Relaxed structures: Nb2VN3

One point defect at a time was put into Nb2VN3: N vacancy (next to 3 Nb and 3 V); V vacancy. The perfect cell has 24 atoms. Its lattice was held, and the atoms relaxed.

Nb2VN3 (P-6m2), relaxed in PBE (VASP):
{"group": "P-6m2", "cell": {"a": 2.901, "c": 8.413}, "sites": [["N", "1b", 0, 0, 0.5], ["N", "2g", 0, 0, 0.1548], ["Nb", "2h", "1/3", "2/3", 0.3273], ["V", "1c", "1/3", "2/3", 0]]}

A neutral N vacancy (next to 3 Nb and 3 V) in Nb2VN3 (P-6m2), 24-atom cell, spin-polarized, relaxed in PBE (VASP):
{"group": "P3m1", "cell": {"a": 5.802, "c": 8.413}, "sites": [["N", "1a", 0, 0, 0.1459], ["N", "1a", 0, 0, 0.5006], ["N", "3d", 0.0005, 0.5002, 0.1566], ["N", "3d", 0.0009, 0.5004, 0.5001], ["N", "3d", 0.0012, 0.5006, 0.8447], ["Nb", "1c", "2/3", "1/3", 0.3277], ["Nb", "1c", "2/3", "1/3", 0.674], ["Nb", "3d", 0.1661, 0.3323, 0.327], ["Nb", "3d", 0.1671, 0.3342, 0.6716], ["V", "1c", "2/3", "1/3", 0.9999], ["V", "3d", 0.1714, 0.3427, 0.0023]]}

A neutral V vacancy in Nb2VN3 (P-6m2), 24-atom cell, spin-polarized, relaxed in PBE (VASP):
{"group": "P-6m2", "cell": {"a": 5.802, "c": 8.413}, "sites": [["N", "1d", "1/3", "2/3", 0.5], ["N", "2h", "1/3", "2/3", 0.1528], ["N", "3k", 0.331, 0.1655, 0.5], ["N", "6n", 0.3536, 0.1768, 0.1611], ["Nb", "2g", 0, 0, 0.3136], ["Nb", "6n", 0.5012, 0.0024, 0.3277], ["V", "3j", 0.508, 0.016, 0]]}
